Orthorhombic Hf5ZrFeAs2 from first principles

This crystal was built from Zr6FeAs2 (P-62m) by replacing 83.3% of the Zr by Hf in an ordered pattern.

r2SCAN: meta-GGA DFT, gave the structure
PBEsol: plane-wave DFT, relaxed for itself
PET-OMat-S: machine-learned potential, relaxed for itself

Computing times, on virtual CPUs of a shared AMD EPYC server
Method | k-points | One run
r2SCAN | 5×5×9 | 2.3 min on 1 CPU
PBEsol | 5×5×9 | 96 s on 1 CPU
PET-OMat-S | n/a | under 1 s on 1 CPU
PBEsol+DMFT (w2dynamics) | 10×6×6 | not given
One run is the wall time to compute the 9-atom cell from scratch, at fixed geometry with those k-points, plus any analysis of its bands, orbitals and charges, which differs between methods. DMFT's k-points and times are for primitive cells, which can have fewer atoms, and one run covers its bands and all the iterations of its loop.

The properties listed below are for a state with no moment on Fe. The density of states is a broadened average over interpolated bands, and can be 20% or more from the value at the Fermi level itself.

The crystal is orthorhombic (Amm2). Its primitive cell in extended XYZ format, in Å:
9
Lattice="7.4712 -0.0073 0 -3.7419 6.4666 0 0 0 3.4928" pbc="T T T"
Fe 3.724 6.451 0
As -0.013 4.317 1.746
As 3.745 2.147 1.746
Hf -0.685 6.462 0
Hf 2.208 3.824 0
Hf 5.939 2.637 0
Hf 1.883 6.456 1.746
Hf 4.649 4.859 1.746
Zr 0.926 1.603 1.746

At 0 K, PBEsol finds no imaginary vibration at the zone centre. Its r2SCAN energy of mixing from Zr6FeAs2 and Hf6FeAs2 in the P-62m structure is +15 meV/atom.

Property | r2SCAN | PBEsol | PET-OMat-S
Formation energy (eV/atom) | −0.626 | −0.678 | −0.610
Volume per atom (Å³) | 18.74 | 18.27 | 18.91
Bulk modulus (GPa) | 142 | 145 | 129
Density of states within 0.4 eV of E_F (states/eV per atom) | 0.76 | 0.79 | n/a
Shear modulus (GPa) | 80 | 80 | 61
Debye temperature from elasticity (K) | 325 | 324 | 287

It has no band gap in r2SCAN, and the states at the Fermi level are mainly Hf d and Fe d. Dynamical mean-field theory (PBEsol+DMFT in w2dynamics; U = 6.6 eV and J = 0.82 eV on Fe d; a static U of 2 eV on As p) describes the paramagnet at 600 K. Such results depend on U and J, and some true Mott insulators stay metals. The paramagnet is a Fermi liquid. It has a mass enhancement of 1.1 and no large unscreened d moment.